Relaxed structures: ZrRh

In ZrRh, every Rh atom was replaced by Ti, Co or Pd. Each began in the structure of ZrRh, and the atoms and the lattice relaxed within its symmetry.

ZrTi (Pm-3m), unstable to distortion according to a learned potential, relaxed in PBE (VASP):
{"group": "Pm-3m", "cell": {"a": 3.417}, "sites": [["Ti", "1b", 0.5, 0.5, 0.5], ["Zr", "1a", 0, 0, 0]]}

ZrTi (Pm-3m), unstable to distortion according to a learned potential, relaxed in LDA (SIESTA):
{"group": "Pm-3m", "cell": {"a": 3.334}, "sites": [["Ti", "1b", 0.5, 0.5, 0.5], ["Zr", "1a", 0, 0, 0]]}

ZrPd (Pm-3m), unstable to distortion according to a learned potential, relaxed in PBE (VASP):
{"group": "Pm-3m", "cell": {"a": 3.351}, "sites": [["Pd", "1b", 0.5, 0.5, 0.5], ["Zr", "1a", 0, 0, 0]]}

ZrPd (Pm-3m), unstable to distortion according to a learned potential, relaxed in LDA (SIESTA):
{"group": "Pm-3m", "cell": {"a": 3.279}, "sites": [["Pd", "1b", 0.5, 0.5, 0.5], ["Zr", "1a", 0, 0, 0]]}

ZrTi (Pm-3m), held on the lattice of ZrRh, relaxed in PBE (VASP):
{"group": "Pm-3m", "cell": {"a": 3.294}, "sites": [["Ti", "1b", 0.5, 0.5, 0.5], ["Zr", "1a", 0, 0, 0]]}

ZrTi (Pm-3m), held on the lattice of ZrRh, relaxed in LDA (SIESTA):
{"group": "Pm-3m", "cell": {"a": 3.232}, "sites": [["Ti", "1b", 0.5, 0.5, 0.5], ["Zr", "1a", 0, 0, 0]]}
